Crystal record: CrIr2Rh (P4/mmm)

CrIr2Rh was modelled from CrRh3 (Pm-3m) by replacing 66.7% of the Rh by Ni in an ordered pattern, then replacing Ni by Ir.

Method
We optimised the atoms and lattice with plane-wave r2SCAN in VASP, keeping the symmetry. We then ran PBEsol+SOC (VASP) on the result. For comparison we relaxed it with PBEsol (VASP).

Computing times, on virtual CPUs of a shared Intel Xeon server
Method | k-points | One run
r2SCAN (VASP) | 11×11×11 | not given
r2SCAN (GPAW) | 11×11×11 | 6.2 min on 8 CPUs
PBEsol (VASP) | 11×11×11 | not given
PBEsol+SOC (VASP) | 11×11×11 | not given
revTPSS (VASP) | 11×11×11 | not given
TM (VASP) | 11×11×11 | not given
PBEsol+DMFT (w2dynamics) | 16×16×16 | not given
One run is the wall time to compute the 4-atom cell from scratch, at fixed geometry with those k-points, plus any analysis of its bands, orbitals and charges, which differs between methods. DMFT's k-points and times are for primitive cells, which can have fewer atoms, and one run covers its bands and all the iterations of its loop.

r2SCAN tends to overstate a metal's moments. The density of states is a broadened average over interpolated bands, and can be 20% or more from the value at the Fermi level itself. Bulk CrIr2Rh was computed with parallel spins. At its relaxed geometry under PBEsol, the lower of two antiparallel starts ends about 75 meV per magnetic atom higher, and no other order was tried. That test may not hold for r2SCAN, which finds much larger moments.

Structure
data_CrIr2Rh
_symmetry_space_group_name_H-M 'P4/mmm'
_symmetry_Int_Tables_number 123
_cell_length_a 3.805
_cell_length_b 3.805
_cell_length_c 3.796
_cell_angle_alpha 90
_cell_angle_beta 90
_cell_angle_gamma 90
loop_
_atom_site_label
_atom_site_fract_x
_atom_site_fract_y
_atom_site_fract_z
Cr1 0 0 0
Ir1 0 0.5 0.5
Rh1 0.5 0.5 0

Stability
At 0 K, the machine-learned potential PET-OMat-S finds no imaginary vibration in a supercell of 32 atoms.

Properties
Property | r2SCAN | PBEsol | PBEsol+SOC
Formation energy (eV/atom) | −0.213 | −0.192 | n/a
Spin moment per atom (μB) | 0.37 | 0.29 | 0.30
Volume per atom (Å³) | 13.74 | 13.34 | n/a
Density of states at E_F (states/eV per atom) | 0.77 | 0.75 | 0.81

It has no band gap in r2SCAN, and the states at the Fermi level are mainly Ir d, Cr d and Rh d. RPA@PBEsol in the program VASP has no result, as its orbitals don't keep the cell's spin state. Dynamical mean-field theory (PBEsol+DMFT in w2dynamics; U = 4.5 eV and J = 0.7 eV on Cr d; U = 4.5 eV and J = 0.67 eV on Rh d) describes the paramagnet at 600 K. Such results depend on U and J. The paramagnet is a metal whose quasiparticles are damped, so its mass enhancement is rough. It has a mass enhancement of 2.0 and unscreened d moments of up to 1.3 μB.